Relaxed structures: BiSb3Se2Te4

In BiSb3Se2Te4, one Te atom in 12 (site 1 of 4) was replaced by As or I. All runs used one cell of 30 atoms, in which the atoms and the lattice relaxed.

As substituting for Te (site 1 of 4) in BiSb3Se2Te4 (Cm), 1 in 12, relaxed in PBE+D3(BJ) (VASP):
30
Lattice="0.0102 7.2423 0.0052 -6.2771 3.6123 -0.0052 2.1196 1.2237 19.4976" pbc="T T T"
Sb -4.049 4.899 1.759
Sb -0.129 4.899 1.766
Sb -2.089 8.293 1.766
As -2.094 6.027 3.337
Te -0.003 2.41 3.42
Te -4.182 9.647 3.42
Te -2.065 3.663 5.941
Te -4.127 7.234 5.941
Te 0.013 7.244 5.95
Bi -4.176 4.826 7.796
Bi 0.028 4.827 7.795
Bi -2.073 8.465 7.795
Te -2.075 6.039 9.944
Te 0.014 2.423 9.968
Te -4.161 9.655 9.968
Sb -2.089 3.616 11.942
Sb -4.18 7.238 11.942
Sb 0.014 7.244 11.949
Se -4.184 4.821 13.431
Se 0.01 4.83 13.43
Se -2.079 8.449 13.43
Te 0.039 2.439 15.912
Te -2.056 6.049 15.902
Te -4.135 9.669 15.912
Sb -2.063 3.637 17.654
Sb -4.149 7.25 17.654
Sb 0.04 7.26 17.707
Se 0.036 4.86 19.429
Se -2.041 8.456 19.429
Se 2.115 8.458 19.426

I substituting for Te (site 1 of 4) in BiSb3Se2Te4 (Cm), 1 in 12, relaxed in PBE+D3(BJ) (VASP):
30
Lattice="0.0516 7.3757 -0.0078 -6.4133 3.6431 0.0078 2.1188 1.2233 19.2172" pbc="T T T"
Sb -4.4 4.806 1.492
Sb 0.165 4.833 1.476
Sb -2.094 8.745 1.476
Te 0.028 2.462 3.271
I -2.085 6.142 3.3
Te -4.215 9.812 3.271
Te -2.127 3.657 6.032
Te -4.258 7.349 6.032
Te 0.063 7.382 6.028
Bi -4.259 4.887 7.834
Bi 0.027 4.915 7.814
Bi -2.091 8.584 7.814
Te -0.015 2.443 9.92
Te -2.137 6.112 9.925
Te -4.254 9.785 9.92
Sb -2.159 3.651 11.845
Sb -4.28 7.323 11.845
Sb 0.014 7.354 11.841
Se -4.297 4.865 13.285
Se -0.001 4.897 13.272
Se -2.121 8.57 13.272
Te -0.017 2.433 15.633
Te -2.146 6.107 15.629
Te -4.263 9.788 15.633
Sb -2.145 3.665 17.328
Sb -4.26 7.329 17.328
Sb 0.04 7.369 17.259
Se -4.278 4.876 19.1
Se 0.006 4.872 19.108
Se -2.14 8.588 19.108
